TlAsSe2 (R3m)

TlAsSe2 was built from TlAsTe2 (R3m) by replacing Te by Se.

Structure relaxed by HSE06 in our DFT code. Relaxed separately: r2SCAN (our DFT code), r2SCAN+SOC (our DFT code) and the hybrid LC-ωPBE+SOC (our DFT code).

Computing times, on virtual CPUs of a shared Intel Xeon server
Method | k-points | One run
HSE06 (our DFT code) | 6×6×6 | 3.1 min on 2 CPUs
r2SCAN (our DFT code) | 8×8×8 | 2.8 min on 1 CPU
r2SCAN+SOC (our DFT code) | 8×8×8 | 2.7 min on 2 CPUs
LC-ωPBE+SOC (our DFT code) | 4×4×4 | 3.6 min on 8 CPUs
RPA@r2SCAN (VASP) | n/a | not given
One run is the wall time to compute the 4-atom cell from scratch, at fixed geometry with those k-points, plus any analysis of its bands, orbitals and charges, which differs between methods. Semilocal runs correct the energies, forces and stresses of HSE06 (our DFT code) and LC-ωPBE+SOC (our DFT code) for a coarse k-mesh, and a single run's time leaves them out. The RPA's time for a cell covers about twenty starts of its program, on the primitive cell and several k-meshes, which count as one run.

A machine-learned potential finds that this structure, once disturbed, distorts and gains at least 6 meV per atom. The LC-ωPBE+SOC k-mesh misses a band edge, which was reached by a step of 0.08 eV along the r2SCAN bands. LC-ωPBE is a long-range-corrected hybrid that was made for molecules, and leaves out a solid's screening. LC-ωPBE typically makes a semiconductor's gap 4.5 eV too wide.

Trigonal, R3m (No. 160, hexagonal axes), with a = 3.914 Å, c = 23.527 Å
As 3a (0, 0, 0.1705)
Se 3a (0, 0, 0.5706), 3a (0, 0, 0.7771)
Tl 3a (0, 0, 0.9949)

Tl has 3 Se at 3.11 Å; As has 6 Se at 2.67 to 2.75 Å.

Band gap (eV): HSE06 gives 0.96, r2SCAN gives 0.67, r2SCAN+SOC gives 0.62, LC-ωPBE+SOC gives 4.75
Formation energy (eV/atom): HSE06 gives −0.196, r2SCAN gives −0.232, r2SCAN+SOC gives −0.202
Volume per atom (Å³): HSE06 gives 26.01, r2SCAN gives 26.04, r2SCAN+SOC gives 26.06, LC-ωPBE+SOC gives 25.86
Harmonic-mean electron mass (m_e): r2SCAN gives 0.154
Harmonic-mean hole mass (m_e): r2SCAN gives 0.68, r2SCAN+SOC gives 0.55
Highest TO phonon at Γ (cm⁻¹): HSE06 gives 215, r2SCAN gives 206, LC-ωPBE+SOC gives 248

In HSE06 the gap is nearly direct. The cohesive energies that follow leave out zero-point motion and spin-orbit coupling. Auxiliary-field quantum Monte Carlo (AFQMC, in our DFT code with VASP) gives a cohesive energy of 2.86 ± 0.05 eV/atom at the HSE06 geometry, while PBEsol gives 3.17, r2SCAN gives 2.74, Hartree-Fock gives 0.60 and the RPA on Hartree-Fock's orbitals gives 2.31.

At 0 K, HSE06 finds it unstable, with imaginary vibration at the zone centre (down to 29i cm⁻¹), though PBEsol in our DFT code finds no imaginary vibration at the zone centre. The RPA's numerical error is about 5 meV per atom in a crystal with a clear gap and 15 in one without, or at times three times that, so it doesn't resolve smaller differences. In RPA@r2SCAN (VASP), at the HSE06 geometry, this crystal's formation energy from the elements is −0.224 eV/atom.